OsGaO4 (P21/c)

OsGaO4 was derived from RuGaO4 (P21/c) by replacing Ru by Os.

The geometry is from r2SCAN (VASP, 520 eV cutoff) under symmetry constraints. Values from the machine-learned potential MACE-MPA-0 follow a separate relaxation.

Computing times, on virtual CPUs of a shared Intel Xeon server
Method | k-points | One run
r2SCAN (VASP) | 6×7×6 | 94 s on 8 CPUs
LAK (VASP) | 6×7×6 | 4.6 min on 2 CPUs
rMS-RPBEl (VASP) | 6×7×6 | 4.6 min on 2 CPUs
HSE06 (VASP) | 3×4×3 | 8.5 min on 16 CPUs
MACE-MPA-0 | n/a | under 1 s on 1 CPU
One run is the wall time to compute the 12-atom cell from scratch, at fixed geometry with those k-points, plus any analysis of its bands, orbitals and charges, which differs between methods.

The density of states is a broadened average over interpolated bands, and can be 20% or more from the value at the Fermi level itself.

Method | Formation energy (eV/atom) | Volume per atom (Å³) | Bulk modulus (GPa) | Density of states within 0.4 eV of E_F (states/eV per atom)
r2SCAN | −1.453 | 10.45 | n/a | 0.53
MACE-MPA-0 | n/a | 10.75 | 172 | n/a

It has no band gap in r2SCAN, and the states at the Fermi level are mainly Os d and O p.

At 0 K, MACE-MPA-0 finds no imaginary vibration in a supercell of 24 atoms.

{"space_group": "P21/c (No. 14)", "abc_angstrom": [5.461, 4.512, 5.476], "angles": [90, 111.7, 90], "sites": [["O", "4e", 0.1553, 0.1881, 0.3491], ["O", "4e", 0.6483, 0.2981, 0.3459], ["Ga", "2a", 0, 0, 0], ["Os", "2d", 0.5, 0, 0.5]]}